Relaxed structures: TiIrSi2

In TiIrSi2, every Ti atom was replaced by V, Zr or Ta. Each began in the structure of TiIrSi2, and the atoms and the lattice relaxed within its symmetry.

TiIrSi2 (Pmc21), relaxed in TPSS (VASP):
{"group": "Pmc2_1", "cell": {"a": 3.816, "b": 4.672, "c": 6.297}, "sites": [["Ir", "2b", 0.5, 0.3607, 0.316], ["Si", "2a", 0, 0.4138, 0.0444], ["Si", "2b", 0.5, 0.119, 0.9579], ["Ti", "2a", 0, 0.1056, 0.6817]]}

VIrSi2 (Pmc21), relaxed in LDA (SIESTA):
{"group": "Pmc2_1", "cell": {"a": 3.88, "b": 4.523, "c": 5.935}, "sites": [["Ir", "2b", 0.5, 0.3714, 0.316], ["Si", "2a", 0, 0.416, 0.0461], ["Si", "2b", 0.5, 0.1084, 0.9565], ["V", "2a", 0, 0.0975, 0.6814]]}

ZrIrSi2 (Pmc21), unstable to distortion according to a learned potential, relaxed in LDA (SIESTA):
{"group": "Pmc2_1", "cell": {"a": 4.445, "b": 4.834, "c": 5.804}, "sites": [["Ir", "2b", 0.5, 0.2526, 0.4026], ["Si", "2a", 0, 0.4869, 0.4205], ["Si", "2b", 0.5, 0.25, 0.9867], ["Zr", "2a", 0, 0.0255, 0.6901]]}

TaIrSi2 (Pmc21), relaxed in TPSS (VASP):
{"group": "Pmc2_1", "cell": {"a": 4.006, "b": 4.672, "c": 6.201}, "sites": [["Ir", "2b", 0.5, 0.3651, 0.3173], ["Si", "2a", 0, 0.4166, 0.0435], ["Si", "2b", 0.5, 0.1219, 0.9583], ["Ta", "2a", 0, 0.0982, 0.6809]]}

TaIrSi2 (Pmc21), relaxed in LDA (SIESTA):
{"group": "Pmc2_1", "cell": {"a": 3.973, "b": 4.626, "c": 6.139}, "sites": [["Ir", "2b", 0.5, 0.3667, 0.3168], ["Si", "2a", 0, 0.4185, 0.0443], ["Si", "2b", 0.5, 0.1194, 0.9578], ["Ta", "2a", 0, 0.0965, 0.6812]]}

VIrSi2 (Pmc21), held on the lattice of TiIrSi2, relaxed in PBEsol (Quantum ESPRESSO):
{"group": "Pmc2_1", "cell": {"a": 3.82, "b": 4.641, "c": 6.275}, "sites": [["Ir", "2b", 0.5, 0.3669, 0.3133], ["Si", "2a", 0, 0.4177, 0.0502], ["Si", "2b", 0.5, 0.1098, 0.9553], ["V", "2a", 0, 0.1009, 0.6812]]}

VIrSi2 (Pmc21), held on the lattice of TiIrSi2, relaxed in LDA (SIESTA):
{"group": "Pmc2_1", "cell": {"a": 3.793, "b": 4.621, "c": 6.238}, "sites": [["Ir", "2b", 0.5, 0.3685, 0.314], ["Si", "2a", 0, 0.4178, 0.0493], ["Si", "2b", 0.5, 0.1086, 0.9554], ["V", "2a", 0, 0.1005, 0.6813]]}
